Computed properties of CdZn5S5Se (P3m1)

The starting structure is that of ZnS (P6_3mc), with 1/6 of the S replaced by Se and 1/6 of the Zn replaced by Cd in one ordered arrangement.

VASP relaxed the cell in PBE, with PBE PAW potentials (S, Zn, Se, Cd), a 450 eV cutoff, Gaussian smearing of 0.02 eV. That geometry also served for the hybrid HSE06@PBE (GPAW). A copy was also relaxed with the machine-learned potential PET-OMat-S.

Computing times, on virtual CPUs of a shared server
Method | k-points | One run
PBE (VASP) | 7×7×1 | not given
HSE06@PBE (GPAW) | 4×4×1 | 89 s on 4 CPUs
PET-OMat-S | n/a | under 1 s on 1 CPU
One run is the wall time to compute the 12-atom cell from scratch, at fixed geometry with those k-points, plus any analysis of its bands, orbitals and charges, which differs between methods.

The formation energy's elemental references include the S8 molecule.

Trigonal, P3m1 (No. 156), with a = 3.934 Å, c = 19.414 Å
S 1c (2/3, 1/3, 0.5355), 1c (2/3, 1/3, 0.2152), 1b (1/3, 2/3, 0.6956), 1a (0, 0, 0.3751), 1a (0, 0, 0.8820)
Zn 1b (1/3, 2/3, 0.1769), 1c (2/3, 1/3, 0.6570), 1c (2/3, 1/3, 0.3366), 1a (0, 0, 0.4968), 1a (0, 0, 0.0027)
Se 1b (1/3, 2/3, 0.0493)
Cd 1b (1/3, 2/3, 0.8273)

Property | Method and value
Band gap (eV) | PBE gives 1.20, HSE06@PBE gives 2.18
Formation energy (eV/atom) | PBE gives −0.739, PET-OMat-S gives −0.753
Volume per atom (Å³) | PBE gives 21.68, PET-OMat-S gives 21.70
Bulk modulus (GPa) | PBE gives 63, PET-OMat-S gives 63
Harmonic-mean electron mass (m_e) | PBE gives 0.146
Harmonic-mean hole mass (m_e) | PBE gives 0.42

In PBE the gap is direct; the valence edge is mainly Se p and S p; the conduction edge is mainly Zn s and S s.

At 0 K, PET-OMat-S finds no imaginary vibration in a supercell of 48 atoms.